Sr2ZrPbO6 (P21/c)

The starting structure is a calculated one from the Alexandria database (agm004969306).

How was it computed?
Structure relaxed by HSE06 in our DFT code. Relaxed separately: r2SCAN (our DFT code) and the machine-learned potential SevenNet-l3i5.

Computing times, on virtual CPUs of a shared AMD EPYC server
Method | k-points | One run
HSE06 (our DFT code) | 5×4×3 | 72 s on 4 CPUs
HSE06 (VASP) | 3×3×2 | not given
r2SCAN (our DFT code) | 5×4×3 | 78 s on 1 CPU
r2SCAN+rVV10 (our DFT code) | 5×4×3 | 45 s on 1 CPU
r2SCAN-L (VASP) | 5×4×3 | not given
HISS (our DFT code) | 3×3×2 | 60 s on 2 CPUs
SevenNet-l3i5 | n/a | under 1 s on 1 CPU
One run is the wall time to compute the 20-atom cell from scratch, at fixed geometry with those k-points, plus any analysis of its bands, orbitals and charges, which differs between methods. Semilocal runs correct the energies, forces and stresses of HSE06 (VASP) and HISS (our DFT code) for a coarse k-mesh, and a single run's time leaves them out.

Spin-orbit coupling is left out of the properties listed below, though the crystal holds Pb.

Where are the atoms?
The crystal is monoclinic (P21/c). Its primitive cell in fractional coordinates:
a, b, c = 5.808, 5.89, 10.093 Å; α, β, γ = 90°, 125.14°, 90°
O 0.256 0.7936 0.5421
O 0.744 0.2064 0.4579
O 0.744 0.2936 0.9579
O 0.256 0.7064 0.0421
O 0.3388 0.2849 0.5443
O 0.6612 0.7151 0.4557
O 0.6612 0.7849 0.9557
O 0.3388 0.2151 0.0443
O 0.8274 0.9754 0.7457
O 0.1726 0.0246 0.2543
O 0.1726 0.4754 0.7543
O 0.8274 0.5246 0.2457
Sr 0.7418 0.9624 0.2505
Sr 0.2582 0.0376 0.7495
Sr 0.2582 0.4624 0.2495
Sr 0.7418 0.5376 0.7505
Zr 0.5 0 0.5
Zr 0.5 0.5 0
Pb 0 0 0
Pb 0 0.5 0.5

What does the calculation predict?
Band gap (eV): HSE06 gives 3.91, r2SCAN gives 2.83
Formation energy (eV/atom): HSE06 gives −2.564, r2SCAN gives −2.767, SevenNet-l3i5 gives −2.495
Volume per atom (Å³): HSE06 gives 14.12, r2SCAN gives 14.26, SevenNet-l3i5 gives 14.78
Bulk modulus (GPa): SevenNet-l3i5 gives 128

In HSE06 the gap is indirect; the conduction edge is mainly Pb s, O p and Zr d.

What is known of its stability?
At 0 K, PBEsol in our DFT code finds no imaginary vibration at the zone centre.